Relaxed structures: CoAg

Biaxial strain was applied to CoAg in the (0001) plane. Positive strain is tensile. The atoms and the rest of the lattice relaxed, so that the only stress is the imposed one.

CoAg (P3m1), -0.5% biaxial strain in the (0001) plane, spin-polarized, relaxed in PBEsol (Quantum ESPRESSO):
{"group": "P3m1", "cell": {"a": 2.668, "c": 8.828}, "sites": [["Ag", "1a", 0, 0, 0.983], ["Ag", "1b", "1/3", "2/3", 0.2661], ["Co", "1a", 0, 0, 0.5236], ["Co", "1c", "2/3", "1/3", 0.7273]]}

CoAg (P3m1), -1% biaxial strain in the (0001) plane, spin-polarized, relaxed in PBEsol (Quantum ESPRESSO):
{"group": "P3m1", "cell": {"a": 2.654, "c": 8.861}, "sites": [["Ag", "1a", 0, 0, 0.9831], ["Ag", "1b", "1/3", "2/3", 0.2663], ["Co", "1a", 0, 0, 0.5234], ["Co", "1c", "2/3", "1/3", 0.7272]]}

CoAg (P3m1), -1.5% biaxial strain in the (0001) plane, spin-polarized, relaxed in PBEsol (Quantum ESPRESSO):
{"group": "P3m1", "cell": {"a": 2.641, "c": 8.897}, "sites": [["Ag", "1a", 0, 0, 0.9831], ["Ag", "1b", "1/3", "2/3", 0.2662], ["Co", "1a", 0, 0, 0.5234], ["Co", "1c", "2/3", "1/3", 0.7273]]}

CoAg (P3m1), -1.5% biaxial strain in the (0001) plane, other dimensions held, spin-polarized, relaxed in PBEsol (Quantum ESPRESSO):
{"group": "P3m1", "cell": {"a": 2.641, "c": 8.793}, "sites": [["Ag", "1a", 0, 0, 0.9834], ["Ag", "1b", "1/3", "2/3", 0.2658], ["Co", "1a", 0, 0, 0.5229], ["Co", "1c", "2/3", "1/3", 0.7278]]}
